Relaxed structures: TlI3

Films of TlI3 were cut with (001) or (010) faces. Each has the bulk's composition, and bare surfaces. The in-plane lattice was held at the bulk's, and all atoms relaxed.

The (010) surface of TlI3 (Pnma), 12.4 Å film, relaxed in HSE06:
32
Lattice="9.9559 0 0 0 10.6391 0 0 0 22.3247" pbc="T T F"
I 7.774 4.526 5.991
I 7.16 9.845 5.991
I 5.393 1.402 6.068
I 9.541 6.722 6.068
I 3.469 3.756 6.215
I 1.509 9.076 6.215
Tl 0.414 1.871 6.597
Tl 4.564 7.19 6.597
Tl 5.215 3.395 9.198
Tl 9.718 8.715 9.198
I 2.726 0.842 9.523
I 8.535 1.618 9.533
I 0.451 3.97 9.526
I 2.252 6.161 9.523
I 6.399 6.937 9.533
I 4.527 9.29 9.526
I 5.428 1.349 12.799
I 3.557 3.702 12.792
I 7.704 4.478 12.802
I 9.505 6.669 12.799
I 1.421 9.021 12.792
I 7.229 9.797 12.802
Tl 0.237 1.924 13.127
Tl 4.741 7.244 13.127
Tl 5.392 3.449 15.727
Tl 9.542 8.768 15.727
I 8.447 1.564 16.109
I 6.486 6.883 16.109
I 2.796 0.794 16.334
I 0.415 3.917 16.257
I 2.182 6.113 16.334
I 4.563 9.237 16.257

The (010) surface of TlI3 (Pnma), 12.4 Å film, relaxed in PBEsol:
32
Lattice="9.5736 0 0 0 10.2843 0 0 0 22.3247" pbc="T T F"
I 5.186 1.323 6.366
I 3.24 3.624 6.41
I 7.35 4.262 6.373
I 9.174 6.465 6.366
I 1.547 8.766 6.41
I 7.01 9.404 6.373
Tl 0.324 1.731 6.811
Tl 4.462 6.873 6.811
Tl 5.094 3.308 9.348
Tl 9.267 8.45 9.348
I 2.543 0.918 9.596
I 0.436 3.853 9.628
I 2.244 6.06 9.596
I 4.351 8.995 9.628
I 8.133 1.504 9.693
I 6.228 6.646 9.693
I 3.346 3.639 12.631
I 1.441 8.781 12.631
I 5.222 1.289 12.697
I 7.33 4.224 12.728
I 9.138 6.432 12.697
I 7.031 9.367 12.728
Tl 0.307 1.835 12.977
Tl 4.48 6.977 12.977
Tl 5.111 3.411 15.514
Tl 9.249 8.553 15.514
I 8.027 1.518 15.914
I 6.333 6.661 15.914
I 2.563 0.88 15.952
I 0.399 3.819 15.958
I 2.224 6.022 15.952
I 4.387 8.962 15.958

The (010) surface of TlI3 (Pnma), 12.4 Å film, relaxed in r2SCAN:
32
Lattice="9.7877 0 0 0 10.5714 0 0 0 22.3247" pbc="T T F"
I 7.564 4.47 6.123
I 7.118 9.756 6.123
I 5.257 1.375 6.151
I 3.306 3.706 6.229
I 9.425 6.661 6.151
I 1.588 8.992 6.229
Tl 0.287 1.787 6.641
Tl 4.607 7.072 6.641
Tl 5.115 3.388 9.249
Tl 9.567 8.674 9.249
I 2.624 0.858 9.527
I 0.41 3.956 9.55
I 2.27 6.144 9.527
I 4.484 9.242 9.55
I 8.298 1.595 9.594
I 6.383 6.881 9.594
I 3.404 3.691 12.73
I 1.489 8.976 12.73
I 5.303 1.33 12.775
I 7.518 4.427 12.797
I 9.378 6.615 12.775
I 7.164 9.713 12.797
Tl 0.221 1.898 13.075
Tl 4.673 7.183 13.075
Tl 5.181 3.499 15.684
Tl 9.5 8.785 15.684
I 8.2 1.58 16.095
I 6.482 6.865 16.095
I 2.67 0.815 16.202
I 0.363 3.911 16.173
I 2.224 6.101 16.202
I 4.531 9.196 16.173
